Computed properties of Co2Cu (I4/mcm)

The starting structure is that of Al2Cu (I4/mcm), with Al replaced by Co.

How was it computed?
We optimised the atoms and lattice with plane-wave PBE in Quantum ESPRESSO, keeping the symmetry. We then ran LDA (VASP) on the result. For comparison we relaxed it with the machine-learned potential MACE-MPA-0.

Computing times, on virtual CPUs of a shared server
Method | k-points | One run
PBE (Quantum ESPRESSO) | 10×10×10 | 3 min on 8 CPUs
LDA (VASP) | 10×10×10 | not given
MACE-MPA-0 | n/a | under 1 s on 1 CPU
One run is the wall time to compute the 6-atom cell from scratch, at fixed geometry with those k-points, plus any analysis of its bands, orbitals and charges, which differs between methods.

A machine-learned potential finds that this structure, once disturbed, distorts and gains at least 287 meV per atom. The density of states is a broadened average over interpolated bands, and can be 20% or more from the value at the Fermi level itself. Bulk Co2Cu was computed with parallel spins. At its relaxed geometry under PBE, one antiparallel start ends about 335 meV per magnetic atom higher, and no other order was tried.

Where are the atoms?
{"space_group": "I4/mcm (No. 140)", "abc_angstrom": [5.601, 5.601, 4.554], "angles": [90, 90, 90], "sites": [["Co", "8h", 0.1415, 0.3585, 0], ["Cu", "4a", 0, 0, 0.25]]}

What does the calculation predict?
Property | Method and value
Formation energy (eV/atom) | PBE gives 0.398, MACE-MPA-0 gives 0.391
Spin moment per atom (μB) | PBE gives 1.18, LDA gives 1.08
Volume per atom (Å³) | PBE gives 11.90, MACE-MPA-0 gives 12.02
Density of states at E_F (states/eV per atom) | PBE gives 1.13, LDA gives 1.24

It has no band gap in PBE, and the states at the Fermi level are mainly Co d.

What is known of its stability?
At 0 K, MACE-MPA-0 finds it unstable, with imaginary vibration at the zone centre (down to 33i cm⁻¹). In PBE it is unstable against its elements.